Monoclinic Ni2Ti4O9F2 from first principles

The starting structure is that of Pb2Ti4O9F2 (C2/m), with Pb replaced by Ni.

VASP relaxed the atoms and the lattice in PBE+U, with PBE PAW potentials (O, F, Ti_pv, Ni_pv), a 520 eV cutoff, Gaussian smearing of 0.05 eV, U = 6.2 eV on Ni d and 6×6×6 k-points along the computed cell's own vectors. r2SCAN was run once at that geometry, with no U, from the same starting spins. The spins are collinear and spin–orbit coupling is left out, so no moment has an orbital part. An atom's moment is the part within a sphere round it, so the atoms' moments needn't add up to the cell's. In a test, such moments on V to Ni lay typically 0.2 to 0.4 μB from measured ordered moments. In a test, a search of spin orders like the one below ended with antiparallel spins for three in four known antiferromagnets, and with parallel ones for seven in eight ferromagnets.

Computing times, on virtual CPUs of a shared Intel Xeon server
Method | k-points | Work | Runs | Total CPU time
PBE+U (VASP) | 6×6×6 | 1 cell of 17 atoms, relaxed | 5 | 5.7 h
r2SCAN (VASP) | 6×6×6 | 1 cell of 17 atoms, fixed geometry | 1 | 3.6 h
A total includes any relaxation, mostly from another method's geometry, and further runs for band edges, spin states, other properties or references, whose cells and meshes can differ.

The atoms moved far, or the cell changed much in shape, as it relaxed. So its bonds may not be those of the starting structure. The PBE+U formation energy is against the pure elements, each relaxed by the same method but with no U on Ni. It includes the fitted corrections of Wang et al. (2021) that the Materials Project uses: −0.687 eV for each O, −0.462 eV for each F and −2.541 eV for each Ni. In a test on known compounds, such values lay typically 0.05 eV per atom from measured enthalpies, and over 0.18 in one case of ten. It doesn't show whether the crystal is stable against other compounds.

The crystal is monoclinic (C2/m). Its 17-atom cell in extended XYZ format, in Å:
17
Lattice="0 -3.7037 0 -8.0981 1.8518 0.3211 0.016 1.8518 -7.714" pbc="T T T"
O -1.246 0 -2.057
O -6.836 0 -5.336
O -2.457 -1.852 -3.445
O -5.625 1.852 -3.948
O 0 -1.852 0
O -4.604 0 -2.262
O -3.478 0 -5.131
O -7.485 0 -2.395
O -0.597 0 -4.998
F -2.669 -1.852 -0.667
F -5.413 1.852 -6.726
Ti -0.895 -1.852 -1.569
Ti -7.187 1.852 -5.824
Ti -6.059 0 -3.433
Ti -2.023 0 -3.96
Ni -4.052 1.852 -5.31
Ni -4.03 -1.852 -2.083

Spin moments in μB, in the same order of atoms:
PBE+U: 0.00 0.00 0.06 0.06 0.00 0.04 0.04 0.00 0.00 0.03 0.03 0.00 0.00 0.01 0.01 1.80 1.80
r2SCAN: 0.00 0.00 0.10 0.10 0.00 0.07 0.07 0.00 0.00 0.05 0.05 0.00 0.00 0.00 0.00 1.69 1.69

Net spin moment of the 17-atom cell: PBE+U gives 4.00 μB, r2SCAN gives 4.00 μB
Formation energy: PBE+U gives −2.936 eV/atom
Volume: PBE+U gives 13.61 Å³ per atom

In PBE+U the state given has parallel spins, and a gap at the computed k-points. Its spins started with sizes of 0.6 μB on Ti and 3 μB on Ni. The crystal was first relaxed from a start with parallel spins, and one other pattern of signs was then tried at that geometry. The first state is the one given. The other had antiparallel spins that cancel, and lay within 1 meV per atom of Ni of it, above or below. So small a difference leaves the true order open. The relaxation kept the symmetry of the atoms and their starting spins. Any distortions of under 0.02 Å were then averaged out.